BaZnAuGa2 (Imm2)

This crystal was modelled from BaMgAuGa2 (Imm2) by replacing Mg by Zn.

Structure relaxed by r2SCAN in our DFT code. Relaxed separately: PBEsol (our DFT code).

Computing times, on virtual CPUs of a shared AMD EPYC server
Method | k-points | One run
r2SCAN (our DFT code) | 8×8×8 | 61 s on 1 CPU
PBEsol (our DFT code) | 8×8×8 | 48 s on 1 CPU
r2SCAN+SOC (our DFT code) | 8×8×8 | 2.9 min on 8 CPUs
HSE06 (our DFT code) | 7×7×7 | 68 s on 4 CPUs
One run is the wall time to compute the 5-atom cell from scratch, at fixed geometry with those k-points, plus any analysis of its bands, orbitals and charges, which differs between methods.

The plasma energy is the unscreened one, from the bands' slopes on the Fermi surface, which was sampled on a fine grid of its own, and not on the k-mesh. It is not the plasmon's energy, which is shifted by transitions between bands. Among metals that have been measured, Drude fits to optical data mostly come within 10% of such values for simple and noble metals. They are up to about 40% lower for transition metals and their compounds, and lower still for strongly correlated ones. The mean over directions is a root mean square. Spin-orbit coupling can matter with Au: in tests on metals with 5d elements, it lowered the plasma energy by 5% typically and 17% at most. The resistivity is only the part that phonons cause in a perfect, ordered crystal, by the Boltzmann equation with harmonic phonons and no thermal expansion. In tests, half of 74 compounds measured 1.1 to 2 times r2SCAN's value, or 1.2 to 2.1 times PBEsol's, in part from their defects. A quarter measured more, carbides often several times as much, and a few about a third less than was computed. Spin-orbit coupling is left out, and can matter with Au: in tests with Ta, W, Re, Ir and Pt, leaving it out put the resistivity 4 to 36% low. The mean over directions is the inverse of the mean conductivity, and is near a polycrystal's value.

{"space_group": "Imm2 (No. 44)", "abc_angstrom": [4.505, 4.541, 10.943], "angles": [90, 90, 90], "sites": [["Zn", "2b", 0.5, 0, 0.2413], ["Ga", "2a", 0, 0, 0.6203], ["Ga", "2b", 0, 0.5, 0.2501], ["Ba", "2a", 0, 0, 0.0001], ["Au", "2a", 0, 0, 0.3746]]}

Formation energy (eV/atom): r2SCAN gives −0.528, PBEsol gives −0.493
Volume per atom (Å³): r2SCAN gives 22.39, PBEsol gives 21.73
Resistivity from phonons at 300 K (mean over directions), in μΩ cm: r2SCAN gives 31.5, PBEsol gives 29.8
Drude plasma energy (mean over directions), in eV: r2SCAN gives 4.91, PBEsol gives 4.94

It has no band gap in r2SCAN. It has none in HSE06 either. VdW-DF2 in the program VASP disagrees on the volume per atom, giving 26.20 Å³.

At 0 K, r2SCAN finds no imaginary vibration in a supercell of 135 atoms.